Relaxed structures: CoSb2

Biaxial strain was applied to CoSb2 in the (010) plane. Positive strain is tensile. The atoms and the rest of the lattice relaxed, so that the only stress is the imposed one.

CoSb2 (Pnnm), -1% biaxial strain in the (010) plane, relaxed in PBEsol (VASP):
{"group": "Pnnm", "cell": {"a": 5.49, "b": 6.356, "c": 3.313}, "sites": [["Co", "2a", 0, 0, 0], ["Sb", "4g", 0.2005, 0.3552, 0]]}

CoSb2 (Pnnm), -2% biaxial strain in the (010) plane, relaxed in PBEsol (VASP):
{"group": "Pnnm", "cell": {"a": 5.435, "b": 6.384, "c": 3.279}, "sites": [["Co", "2a", 0, 0, 0], ["Sb", "4g", 0.1992, 0.3544, 0]]}

CoSb2 (Pnnm), -3% biaxial strain in the (010) plane, relaxed in PBEsol (VASP):
{"group": "Pnnm", "cell": {"a": 5.38, "b": 6.415, "c": 3.246}, "sites": [["Co", "2a", 0, 0, 0], ["Sb", "4g", 0.1979, 0.3535, 0]]}

CoSb2 (Pnnm), -3% biaxial strain in the (010) plane, other dimensions held, relaxed in PBEsol (VASP):
{"group": "Pnnm", "cell": {"a": 5.38, "b": 6.329, "c": 3.246}, "sites": [["Co", "2a", 0, 0, 0], ["Sb", "4g", 0.1986, 0.3538, 0]]}
